Computed properties of Hg2Mg2BeSe3Te2 (Cm)

Hg2Mg2BeSe3Te2 was derived from Hg2Zn3Se3Te2 (Cm; itself made from ZnSe by substitution) by replacing Zn by Be, then replacing 66.7% of the Be by Mg in an ordered pattern.

How was it computed?
VASP relaxed the cell in r2SCAN, with PBE PAW potentials (Be, Mg, Se, Te, Hg), a 450 eV cutoff, Gaussian smearing of 0.02 eV. That geometry also served for the hybrid HSE06 (VASP).

Computing times, on virtual CPUs of a shared Intel Xeon server
Method | k-points | One run
r2SCAN (VASP) | 7×7×7 | 3 min on 8 CPUs
HSE06 (VASP) | 4×4×4 | 5.8 min on 16 CPUs
One run is the wall time to compute the 10-atom cell from scratch, at fixed geometry with those k-points, plus any analysis of its bands, orbitals and charges, which differs between methods.

Spin-orbit coupling is left out of the properties listed below, though the crystal holds Hg and Te. Optical values are for the mean permittivity over polarisations, from direct transitions, broadened by 0.1 eV or more, and lack excitons, local fields and phonons. They have a k-mesh of their own (10×10×10), which can leave them a few per cent off. For HSE06 they come from the transitions of r2SCAN, all moved by the difference between the direct gaps, which can jump by a few tenths of an eV where that gap changes its k-point or its bands. The onset of absorption is not the band gap. In tests on known crystals, it was typically 23% too low in PBEsol and 8% too low in r2SCAN, but 9% too high with the hybrid HSE06.

What does the calculation predict?
Property | Method and value
Band gap (eV) | r2SCAN gives 0.94, HSE06 gives 1.33
Formation energy (eV/atom) | r2SCAN gives −0.689
Volume per atom (Å³) | r2SCAN gives 27.90
Onset of strong absorption (10 per μm), in eV | r2SCAN gives 2.32, HSE06 gives 2.57

In r2SCAN the gap is nearly direct; the valence edge is mainly Te p. LDA in the program GPAW disagrees on the band gap, giving 0.45 eV. All-electron WC in the program FLEUR disagrees on the band gap, giving 0.47 eV.

What is known of its stability?
At 0 K, PBEsol in the program VASP finds no imaginary vibration at the zone centre. Its r2SCAN energy of mixing from Hg2Be3Se3Te2 and Hg2Mg3Se3Te2 in the Cm structure is +26 meV/atom.

Where are the atoms?
data_Hg2Mg2BeSe3Te2
_symmetry_space_group_name_H-M 'Cm'
_symmetry_Int_Tables_number 8
_cell_length_a 14.35
_cell_length_b 4.276
_cell_length_c 10.476
_cell_angle_alpha 90
_cell_angle_beta 119.77
_cell_angle_gamma 90
loop_
_atom_site_label
_atom_site_fract_x
_atom_site_fract_y
_atom_site_fract_z
Mg1 0.9828 0 0.9922
Be1 0.2101 0 0.8016
Mg2 0.8015 0 0.181
Se1 0.7839 0 0.9207
Se2 0.2083 0 0.5893
Se3 0.389 0 0.3288
Te1 0.0249 0 0.7597
Te2 0.5997 0 0.1584
Hg1 0.3981 0 0.5905
Hg2 0.6015 0 0.4278